Relaxed structures: InGaNAs

Biaxial strain was applied to InGaNAs in the (11-20) plane. Positive strain is tensile. Indices refer to the conventional cell of the ordered crystal (P3m1). The atoms and the rest of the lattice relaxed, so that the only stress is the imposed one.

InGaNAs (P3m1), -1% biaxial strain in the (11-20) plane, relaxed in r2SCAN (VASP):
{"group": "Cm", "cell": {"a": 6.459, "b": 3.795, "c": 6.118, "beta": 90.0}, "sites": [["As", "2a", 0.0025, 0, 0.1106], ["Ga", "2a", 0.1662, 0.5, 0.9543], ["In", "2a", 0.4999, 0.5, 0.539], ["N", "2a", 0.1648, 0.5, 0.6361]]}

InGaNAs (P3m1), -1% biaxial strain in the (11-20) plane, relaxed in PBEsol (Quantum ESPRESSO):
{"group": "Cm", "cell": {"a": 6.423, "b": 3.778, "c": 6.126, "beta": 90.0}, "sites": [["As", "2a", 0.0026, 0, 0.1127], ["Ga", "2a", 0.1658, 0.5, 0.9519], ["In", "2a", 0, 0, 0.5404], ["N", "2a", 0.1648, 0.5, 0.635]]}

InGaNAs (P3m1), -0.5% biaxial strain in the (11-20) plane, relaxed in r2SCAN (VASP):
{"group": "Cm", "cell": {"a": 6.491, "b": 3.781, "c": 6.149, "beta": 90.0}, "sites": [["As", "2a", 0.0012, 0, 0.1106], ["Ga", "2a", 0.1664, 0.5, 0.954], ["In", "2a", 0.4999, 0.5, 0.5386], ["N", "2a", 0.1658, 0.5, 0.6368]]}

InGaNAs (P3m1), -0.5% biaxial strain in the (11-20) plane, relaxed in PBEsol (Quantum ESPRESSO):
{"group": "Cm", "cell": {"a": 6.456, "b": 3.762, "c": 6.157, "beta": 90.0}, "sites": [["As", "2a", 0.0013, 0, 0.1128], ["Ga", "2a", 0.1662, 0.5, 0.9515], ["In", "2a", 0.5, 0.5, 0.54], ["N", "2a", 0.1658, 0.5, 0.6357]]}

InGaNAs (P3m1), +0.5% biaxial strain in the (11-20) plane, relaxed in r2SCAN (VASP):
{"group": "Cm", "cell": {"a": 6.557, "b": 3.753, "c": 6.211, "beta": 90.0}, "sites": [["As", "2a", 0.0011, 0, 0.8894], ["Ga", "2a", 0.333, 0, 0.0467], ["In", "2a", 0.5, 0.5, 0.462], ["N", "2a", 0.3326, 0, 0.362]]}

InGaNAs (P3m1), +0.5% biaxial strain in the (11-20) plane, relaxed in PBEsol (Quantum ESPRESSO):
{"group": "Cm", "cell": {"a": 6.521, "b": 3.73, "c": 6.218, "beta": 90.0}, "sites": [["As", "2a", 0.0012, 0, 0.8871], ["Ga", "2a", 0.3329, 0, 0.0493], ["In", "2a", 0, 0, 0.4606], ["N", "2a", 0.3325, 0, 0.3631]]}

InGaNAs (P3m1), +1% biaxial strain in the (11-20) plane, relaxed in r2SCAN (VASP):
{"group": "Cm", "cell": {"a": 6.589, "b": 3.738, "c": 6.242, "beta": 90.0}, "sites": [["As", "2a", 0.0023, 0, 0.8893], ["Ga", "2a", 0.3327, 0, 0.0472], ["In", "2a", 0.4999, 0.5, 0.4621], ["N", "2a", 0.3318, 0, 0.3615]]}

InGaNAs (P3m1), +1% biaxial strain in the (11-20) plane, relaxed in PBEsol (Quantum ESPRESSO):
{"group": "Cm", "cell": {"a": 6.553, "b": 3.715, "c": 6.249, "beta": 90.0}, "sites": [["As", "2a", 0.0024, 0, 0.8871], ["Ga", "2a", 0.3324, 0, 0.0497], ["In", "2a", 0.0001, 0, 0.4608], ["N", "2a", 0.3318, 0, 0.3625]]}

InGaNAs (P3m1), +1% biaxial strain in the (11-20) plane, other dimensions held, relaxed in r2SCAN (VASP):
{"group": "Cm", "cell": {"a": 6.589, "b": 3.767, "c": 6.242, "beta": 90.0}, "sites": [["As", "2a", 0.0013, 0, 0.8898], ["Ga", "2a", 0.333, 0, 0.0469], ["In", "2a", 0.4999, 0.5, 0.4618], ["N", "2a", 0.3325, 0, 0.3615]]}

InGaNAs (P3m1), +1% biaxial strain in the (11-20) plane, other dimensions held, relaxed in PBEsol (Quantum ESPRESSO):
{"group": "Cm", "cell": {"a": 6.553, "b": 3.746, "c": 6.249, "beta": 90.0}, "sites": [["As", "2a", 0.0013, 0, 0.8876], ["Ga", "2a", 0.3328, 0, 0.0494], ["In", "2a", 0, 0, 0.4604], ["N", "2a", 0.3325, 0, 0.3626]]}
